Relaxed structures: InAl3N4

One point defect at a time was put into InAl3N4: N vacancy (site 3 of 8); N vacancy (site 4 of 8); N vacancy (site 6 of 8). The perfect cell has 32 atoms. Its lattice was held, and the atoms relaxed.

A neutral N vacancy (site 3 of 8) in InAl3N4 (Pm), 32-atom cell, spin-polarized, relaxed in r2SCAN (doubtful: the result may have an error that comes from the set-up or the analysis):
31
Lattice="0 6.3909 0 0.5545 0 -7.5443 -7.6541 -3.1955 -0.0343" pbc="T T T"
In -3.91 0 -6.961
In -3.938 3.195 -6.897
N 0.332 1.631 -6.494
N 0.332 4.76 -6.494
Al -0.708 0 -6.269
Al -0.765 3.195 -6.282
N -4.259 -1.587 -5.562
N -4.259 1.587 -5.562
Al -6.066 -1.569 -5.076
Al -6.066 1.569 -5.076
N -1.728 0 -4.644
N -1.755 3.195 -4.622
Al -2.81 1.574 -4.365
Al -2.81 4.817 -4.365
N -6.448 3.195 -4.152
N -6.426 0 -4.077
Al -0.452 0 -3.222
Al -0.448 3.195 -3.2
N -3.596 -1.552 -2.656
N -3.596 1.552 -2.656
In -4.914 3.195 -2.644
In -5.061 0 -2.301
N -0.67 1.592 -2.163
N -0.67 4.799 -2.163
Al -2.353 1.587 -1.266
Al -2.353 4.804 -1.266
N -6.09 3.195 -0.832
Al -7.158 -1.662 -0.723
Al -7.158 1.662 -0.723
N -2.386 0 -0.224
N -2.514 3.195 -0.236

A neutral N vacancy (site 3 of 8) in InAl3N4 (Pm), 32-atom cell, spin-polarized, relaxed in PBEsol (doubtful: the result may have an error that comes from the set-up or the analysis):
31
Lattice="0 6.3992 0 0.5534 0 -7.5503 -7.6528 -3.1996 -0.0353" pbc="T T T"
In -3.93 0 -6.974
In -3.935 3.2 -6.906
N 0.331 1.633 -6.503
N 0.331 4.766 -6.503
Al -0.71 0 -6.273
Al -0.764 3.2 -6.283
N -4.256 -1.592 -5.574
N -4.256 1.592 -5.574
Al -6.064 -1.573 -5.084
Al -6.064 1.573 -5.084
N -1.725 0 -4.643
N -1.756 3.2 -4.623
Al -2.808 1.575 -4.37
Al -2.808 4.824 -4.37
N -6.448 3.2 -4.157
N -6.428 0 -4.089
Al -0.451 0 -3.217
Al -0.451 3.2 -3.202
N -3.602 -1.549 -2.657
N -3.602 1.549 -2.657
In -4.911 3.2 -2.653
In -5.068 0 -2.321
N -0.667 1.598 -2.158
N -0.667 4.801 -2.158
Al -2.357 1.589 -1.258
Al -2.357 4.81 -1.258
N -6.074 3.2 -0.839
Al -7.143 -1.669 -0.723
Al -7.143 1.669 -0.723
N -2.406 0 -0.216
N -2.514 3.2 -0.231

A neutral N vacancy (site 4 of 8) in InAl3N4 (Pm), 32-atom cell, spin-polarized, relaxed in r2SCAN:
31
Lattice="0 6.3909 0 0.5545 0 -7.5443 -7.6541 -3.1955 -0.0343" pbc="T T T"
In -3.94 -0.182 -6.861
In -3.94 3.377 -6.861
N 0.285 1.598 -6.473
N 0.267 4.793 -6.495
Al -0.764 -0.001 -6.303
Al -0.764 3.197 -6.303
N -4.268 1.598 -5.64
Al -6.098 1.598 -5.134
Al -6.193 -1.598 -5.035
N -1.751 0.001 -4.636
N -1.751 3.195 -4.636
Al -2.822 1.598 -4.41
Al -2.694 4.793 -4.268
N -6.457 0.023 -4.13
N -6.457 3.172 -4.13
Al -0.449 -0.002 -3.169
Al -0.449 3.197 -3.169
N -3.559 1.598 -2.698
In -4.929 -0.002 -2.594
In -4.929 3.197 -2.594
N -3.547 4.793 -2.64
N -0.64 1.598 -2.146
N -0.655 4.793 -2.139
Al -2.339 1.598 -1.272
Al -2.325 4.793 -1.218
N -6.102 0.004 -0.811
N -6.102 3.191 -0.811
Al -7.083 -1.598 -0.688
Al -7.076 1.598 -0.682
N -2.488 0.024 -0.241
N -2.488 3.171 -0.241

A neutral N vacancy (site 4 of 8) in InAl3N4 (Pm), 32-atom cell, spin-polarized, relaxed in PBEsol:
31
Lattice="0 6.3992 0 0.5534 0 -7.5503 -7.6528 -3.1996 -0.0353" pbc="T T T"
In -3.983 -0.169 -6.795
In -3.983 3.369 -6.795
N 0.233 1.6 -6.528
N 0.267 4.799 -6.507
Al -0.786 -0.012 -6.324
Al -0.786 3.212 -6.324
N -4.259 1.6 -5.594
Al -6.235 -1.6 -5.114
Al -6.092 1.6 -5.135
N -1.707 0.017 -4.632
N -1.707 3.183 -4.632
Al -2.796 1.6 -4.392
Al -2.617 4.799 -4.3
N -6.426 -0.002 -4.148
N -6.426 3.202 -4.148
Al -0.423 0.013 -3.164
Al -0.423 3.186 -3.164
N -3.543 1.6 -2.683
N -3.56 4.799 -2.719
In -4.916 0.009 -2.596
In -4.916 3.19 -2.596
N -0.648 1.6 -2.125
N -0.654 4.799 -2.146
Al -2.355 4.799 -1.251
Al -2.355 1.6 -1.241
N -6.08 0.001 -0.813
N -6.08 3.199 -0.813
Al -7.069 -1.6 -0.697
Al -7.065 1.6 -0.689
N -2.555 -0.003 -0.231
N -2.555 3.203 -0.231

A neutral N vacancy (site 6 of 8) in InAl3N4 (Pm), 32-atom cell, spin-polarized, relaxed in r2SCAN:
31
Lattice="0 6.3909 0 0.5545 0 -7.5443 -7.6541 -3.1955 -0.0343" pbc="T T T"
In -3.942 0 -6.952
In -3.921 3.195 -6.909
N 0.304 1.609 -6.454
N 0.304 4.781 -6.454
Al -0.752 0 -6.256
Al -0.751 3.195 -6.276
N -4.262 -1.588 -5.559
N -4.262 1.588 -5.559
Al -6.072 -1.667 -5.087
Al -6.072 1.667 -5.087
N -1.732 0 -4.614
N -1.707 3.195 -4.608
Al -2.792 1.581 -4.354
Al -2.792 4.81 -4.354
N -6.454 3.195 -4.1
Al -0.448 0 -3.176
Al -0.488 3.195 -3.129
In -5.126 0 -2.825
N -3.578 -1.556 -2.665
N -3.578 1.556 -2.665
In -4.91 3.195 -2.586
N -0.646 1.594 -2.114
N -0.646 4.797 -2.114
Al -2.353 1.58 -1.264
Al -2.353 4.811 -1.264
N -6.087 0 -0.845
N -6.088 3.195 -0.79
Al -7.069 -1.594 -0.677
Al -7.069 1.594 -0.677
N -2.489 0 -0.204
N -2.497 3.195 -0.231

A neutral N vacancy (site 6 of 8) in InAl3N4 (Pm), 32-atom cell, spin-polarized, relaxed in PBEsol:
31
Lattice="0 6.3992 0 0.5534 0 -7.5503 -7.6528 -3.1996 -0.0353" pbc="T T T"
In -3.942 0 -6.961
In -3.927 3.2 -6.916
N 0.303 1.613 -6.46
N 0.303 4.786 -6.46
Al -0.75 0 -6.258
Al -0.755 3.2 -6.282
N -4.258 -1.588 -5.57
N -4.258 1.588 -5.57
Al -6.069 -1.662 -5.093
Al -6.069 1.662 -5.093
N -1.731 0 -4.616
N -1.707 3.2 -4.611
Al -2.79 1.584 -4.359
Al -2.79 4.815 -4.359
N -6.451 3.2 -4.105
Al -0.45 0 -3.176
Al -0.485 3.2 -3.131
In -5.118 0 -2.819
N -3.586 -1.557 -2.668
N -3.586 1.557 -2.668
In -4.912 3.2 -2.59
N -0.647 1.596 -2.117
N -0.647 4.803 -2.117
Al -2.358 1.583 -1.261
Al -2.358 4.816 -1.261
N -6.081 0 -0.85
N -6.085 3.2 -0.795
Al -7.066 -1.596 -0.68
Al -7.066 1.596 -0.68
N -2.49 0 -0.202
N -2.502 3.2 -0.23
